Relaxed structures: BiSbS3

Sheets with different numbers of (001) layers were taken from layered BiSbS3, stacked as in the bulk. Indices refer to the conventional cell of the ordered crystal (C2/m). Each sheet stands free in vacuum, and its atoms and in-plane lattice relaxed.

A sheet of BiSbS3 (C2/m), 1 layer, unstable to distortion according to a learned potential, relaxed in PBE+D3(BJ) (GPAW):
10
Lattice="7.3124 -0.0075 0 -0.9987 3.6964 0 0 0 19.4284" pbc="T T F"
S 2.442 0.66 6.504
S 6.249 1.688 6.469
Sb 0.417 0.113 7.838
Bi 3.296 2.874 7.918
S 1.423 2.367 9.65
S 4.891 1.321 9.778
Bi 3.017 0.815 11.51
Sb 5.897 3.576 11.591
S 3.871 3.029 12.924
S 0.065 2.001 12.959

A sheet of BiSbS3 (C2/m), 2 layers, relaxed in PBE+D3(BJ) (GPAW):
20
Lattice="7.3367 -0.0028 0 -0.9996 3.6998 0 0 0 28.2069" pbc="T T F"
S 6.262 1.692 6.429
S 2.43 0.657 6.482
Sb 0.392 0.106 7.797
Bi 3.278 2.87 7.898
S 1.415 2.367 9.631
S 4.856 1.312 9.765
Bi 2.963 0.8 11.516
Sb 5.845 3.564 11.48
S 0.101 2.012 12.774
S 3.855 3.026 12.907
S 1.952 0.527 15.3
S 5.705 1.541 15.433
Bi 2.844 2.753 16.69
Sb 6.299 3.687 16.727
S 0.951 2.242 18.442
S 4.392 1.186 18.576
Bi 2.529 0.683 20.309
Sb 5.415 3.448 20.41
S 3.376 2.897 21.725
S -0.455 1.862 21.778
